Relaxed structures: NiAsO2

In NiAsO2, the spins of the Ni atoms were started parallel, alternating in sign from one plane of Ni to the next, or absent. Indices refer to the conventional cell of the ordered crystal (P1). The atoms, the lattice and the sizes of the moments relaxed in each state.

NiAsO2 (P1), spins ferromagnetic, relaxed in PBEsol (VASP) (doubtful):
8
Lattice="3.9101 0.1249 -0.0081 1.5956 4.8717 -0.0509 0.9609 1.7724 5.276" pbc="T T T"
O 3.717 2.038 0.727
O 1.538 3.981 1.651
As 4.08 3.049 2.202
Ni 2.663 4.566 3.15
O 1.001 1.738 3.208
As 4.606 4.8 4.432
O 4.457 6.428 5.124
Ni 6.413 6.623 5.144

NiAsO2 (P1), spins alternating (110) planes, relaxed in r2SCAN (VASP):
16
Lattice="0.9815 -5.2219 -0.013 -5.5818 -0.0701 -0.0466 2.3457 -1.6428 -6.9706" pbc="T T T"
O 2.157 -5.237 -6.526
O -0.281 -6.513 -6.399
As 0.394 -4.947 -6.236
As -2.293 -4.065 -5.74
O -3.44 -2.78 -5.428
O 0.362 -4.621 -4.489
Ni -1.368 -5.019 -3.724
Ni -3.894 -3.49 -3.603
O 0.493 -1.805 -3.034
O -1.945 -3.081 -2.907
As -1.27 -1.515 -2.744
As -3.957 -0.633 -2.249
O -4.122 -4.569 -1.949
O -1.302 -1.188 -0.998
Ni -3.032 -1.587 -0.232
Ni -4.576 -5.28 -0.124

NiAsO2 (P1), spins alternating (110) planes, relaxed in PBEsol (VASP):
16
Lattice="0.9705 -5.1393 0.0093 -5.5985 -0.0837 -0.0388 2.3573 -1.5802 -6.9246" pbc="T T T"
O 2.16 -5.165 -6.492
O -0.318 -6.41 -6.31
As 0.389 -4.817 -6.199
As -2.309 -4.017 -5.69
O -3.451 -2.71 -5.369
O 0.35 -4.483 -4.421
Ni -1.407 -4.835 -3.652
Ni -3.846 -3.508 -3.586
O 0.496 -1.805 -3.034
O -1.982 -3.051 -2.852
As -1.275 -1.457 -2.741
As -3.973 -0.657 -2.232
O -4.144 -4.49 -1.903
O -1.314 -1.124 -0.963
Ni -3.071 -1.475 -0.194
Ni -5.51 -0.148 -0.128

NiAsO2 (P1), no spin, relaxed in r2SCAN (VASP):
8
Lattice="3.8034 0.0594 0.0133 1.4678 5.0265 0.1846 0.9248 2.0767 5.3637" pbc="T T T"
O 3.493 2.206 1.013
O 1.419 4.263 1.806
As 3.909 3.243 2.406
O 0.991 1.976 3.288
Ni 2.55 4.795 3.385
As 4.407 5.038 4.722
O 4.283 6.725 5.303
Ni 2.378 6.909 5.378

NiAsO2 (P1), no spin, relaxed in PBEsol (VASP):
8
Lattice="3.8113 0.0921 0.0274 1.5163 4.9383 0.1555 0.9655 2.0058 5.3738" pbc="T T T"
O 3.55 2.12 0.989
O 1.464 4.176 1.789
As 3.927 3.187 2.4
O 1.038 1.891 3.305
Ni 2.611 4.805 3.356
As 4.495 4.93 4.711
O 4.362 6.618 5.32
Ni 2.448 6.744 5.381
